Relaxed structures: SiGe5P8

Hydrostatic pressure was applied to SiGe5P8. The atoms and the lattice relaxed at each pressure.

SiGe5P8 (Pm), unstable to distortion according to a learned potential, relaxed in PBEsol (VASP):
{"group": "Pm", "cell": {"a": 9.731, "b": 3.712, "c": 9.86, "beta": 119.27}, "sites": [["Ge", "1a", 0.4047, 0, 0.2329], ["Ge", "1a", 0.8181, 0, 0.6127], ["Ge", "1b", 0.1796, 0.5, 0.4042], ["Ge", "1b", 0.2101, 0.5, 0.8388], ["Ge", "1b", 0.5914, 0.5, 0.7896], ["P", "1a", 0.04, 0, 0.2504], ["P", "1a", 0.359, 0, 0.9758], ["P", "1a", 0.5901, 0, 0.6436], ["P", "1a", 0.68, 0, 0.3441], ["P", "1b", 0.3157, 0.5, 0.6727], ["P", "1b", 0.4126, 0.5, 0.3832], ["P", "1b", 0.6467, 0.5, 0.0509], ["P", "1b", 0.9676, 0.5, 0.6137], ["Si", "1a", 0.7843, 0, 0.1876]]}

SiGe5P8 (Pm), unstable to distortion according to a learned potential, relaxed in AM05 (SIESTA):
{"group": "Pm", "cell": {"a": 9.783, "b": 3.738, "c": 9.916, "beta": 119.27}, "sites": [["Ge", "1a", 0.4073, 0, 0.2332], ["Ge", "1a", 0.8165, 0, 0.6146], ["Ge", "1b", 0.1795, 0.5, 0.4024], ["Ge", "1b", 0.2089, 0.5, 0.8419], ["Ge", "1b", 0.5894, 0.5, 0.7895], ["P", "1a", 0.04, 0, 0.2461], ["P", "1a", 0.3633, 0, 0.9751], ["P", "1a", 0.584, 0, 0.6398], ["P", "1a", 0.683, 0, 0.3448], ["P", "1b", 0.313, 0.5, 0.6724], ["P", "1b", 0.4165, 0.5, 0.3861], ["P", "1b", 0.6464, 0.5, 0.0529], ["P", "1b", 0.9666, 0.5, 0.6144], ["Si", "1a", 0.7855, 0, 0.1867]]}

SiGe5P8 (Pm), at 1.5 GPa, relaxed in r2SCAN (VASP):
{"group": "Pm", "cell": {"a": 9.751, "b": 3.725, "c": 9.802, "beta": 119.11}, "sites": [["Ge", "1a", 0.4059, 0, 0.2346], ["Ge", "1a", 0.8199, 0, 0.6087], ["Ge", "1b", 0.1743, 0.5, 0.4023], ["Ge", "1b", 0.215, 0.5, 0.8374], ["Ge", "1b", 0.5926, 0.5, 0.788], ["P", "1a", 0.0335, 0, 0.2528], ["P", "1a", 0.3525, 0, 0.977], ["P", "1a", 0.6071, 0, 0.6544], ["P", "1a", 0.6772, 0, 0.3429], ["P", "1b", 0.3186, 0.5, 0.6703], ["P", "1b", 0.4004, 0.5, 0.3737], ["P", "1b", 0.6541, 0.5, 0.0488], ["P", "1b", 0.969, 0.5, 0.6219], ["Si", "1a", 0.7799, 0, 0.1872]]}

SiGe5P8 (Pm), at 1.5 GPa, relaxed in PBEsol (VASP):
{"group": "Pm", "cell": {"a": 9.544, "b": 3.714, "c": 9.73, "beta": 118.84}, "sites": [["Ge", "1a", 0.402, 0, 0.2328], ["Ge", "1a", 0.8139, 0, 0.6106], ["Ge", "1b", 0.1802, 0.5, 0.4051], ["Ge", "1b", 0.207, 0.5, 0.8437], ["Ge", "1b", 0.5937, 0.5, 0.7904], ["P", "1a", 0.0463, 0, 0.2472], ["P", "1a", 0.3599, 0, 0.9758], ["P", "1a", 0.5848, 0, 0.6408], ["P", "1a", 0.6807, 0, 0.3418], ["P", "1b", 0.3142, 0.5, 0.6745], ["P", "1b", 0.4182, 0.5, 0.3866], ["P", "1b", 0.6468, 0.5, 0.0517], ["P", "1b", 0.9647, 0.5, 0.6144], ["Si", "1a", 0.7878, 0, 0.1846]]}

SiGe5P8 (Pm), at 1.5 GPa, relaxed in AM05 (SIESTA):
{"group": "Pm", "cell": {"a": 9.548, "b": 3.753, "c": 9.778, "beta": 118.81}, "sites": [["Ge", "1a", 0.4015, 0, 0.2326], ["Ge", "1a", 0.8109, 0, 0.6093], ["Ge", "1b", 0.1818, 0.5, 0.4059], ["Ge", "1b", 0.2043, 0.5, 0.848], ["Ge", "1b", 0.5937, 0.5, 0.7902], ["P", "1a", 0.0487, 0, 0.2455], ["P", "1a", 0.3628, 0, 0.9753], ["P", "1a", 0.5789, 0, 0.6369], ["P", "1a", 0.6819, 0, 0.3398], ["P", "1b", 0.3125, 0.5, 0.6765], ["P", "1b", 0.4242, 0.5, 0.3907], ["P", "1b", 0.6475, 0.5, 0.0531], ["P", "1b", 0.9624, 0.5, 0.6143], ["Si", "1a", 0.7889, 0, 0.182]]}

SiGe5P8 (Pm), at 3 GPa, relaxed in r2SCAN (VASP):
{"group": "Pm", "cell": {"a": 9.663, "b": 3.703, "c": 9.716, "beta": 118.93}, "sites": [["Ge", "1a", 0.407, 0, 0.2349], ["Ge", "1a", 0.8196, 0, 0.6105], ["Ge", "1b", 0.1743, 0.5, 0.4014], ["Ge", "1b", 0.2133, 0.5, 0.8395], ["Ge", "1b", 0.5913, 0.5, 0.7883], ["P", "1a", 0.0352, 0, 0.2488], ["P", "1a", 0.3538, 0, 0.9767], ["P", "1a", 0.6041, 0, 0.6529], ["P", "1a", 0.6792, 0, 0.3437], ["P", "1b", 0.3162, 0.5, 0.67], ["P", "1b", 0.4034, 0.5, 0.3759], ["P", "1b", 0.6526, 0.5, 0.0492], ["P", "1b", 0.9685, 0.5, 0.6219], ["Si", "1a", 0.7815, 0, 0.1863]]}

SiGe5P8 (Pm), at 3 GPa, relaxed in PBEsol (VASP):
{"group": "Pm", "cell": {"a": 9.512, "b": 3.66, "c": 9.56, "beta": 118.57}, "sites": [["Ge", "1a", 0.4161, 0, 0.2327], ["Ge", "1a", 0.8192, 0, 0.6298], ["Ge", "1b", 0.1777, 0.5, 0.3944], ["Ge", "1b", 0.2041, 0.5, 0.8482], ["Ge", "1b", 0.5813, 0.5, 0.7898], ["P", "1a", 0.0438, 0, 0.2314], ["P", "1a", 0.3674, 0, 0.9711], ["P", "1a", 0.577, 0, 0.639], ["P", "1a", 0.6941, 0, 0.3542], ["P", "1b", 0.3022, 0.5, 0.667], ["P", "1b", 0.4205, 0.5, 0.3855], ["P", "1b", 0.6421, 0.5, 0.0562], ["P", "1b", 0.964, 0.5, 0.6153], ["Si", "1a", 0.7905, 0, 0.1855]]}

SiGe5P8 (Pm), at 3 GPa, relaxed in AM05 (SIESTA):
{"group": "Pm", "cell": {"a": 9.529, "b": 3.676, "c": 9.59, "beta": 118.54}, "sites": [["Ge", "1a", 0.4204, 0, 0.2325], ["Ge", "1a", 0.8174, 0, 0.6331], ["Ge", "1b", 0.1785, 0.5, 0.3929], ["Ge", "1b", 0.2018, 0.5, 0.8555], ["Ge", "1b", 0.5769, 0.5, 0.7884], ["P", "1a", 0.0449, 0, 0.2266], ["P", "1a", 0.3724, 0, 0.9695], ["P", "1a", 0.5689, 0, 0.6335], ["P", "1a", 0.6995, 0, 0.3558], ["P", "1b", 0.2965, 0.5, 0.6672], ["P", "1b", 0.4258, 0.5, 0.3887], ["P", "1b", 0.6416, 0.5, 0.0573], ["P", "1b", 0.9633, 0.5, 0.6159], ["Si", "1a", 0.7919, 0, 0.1832]]}
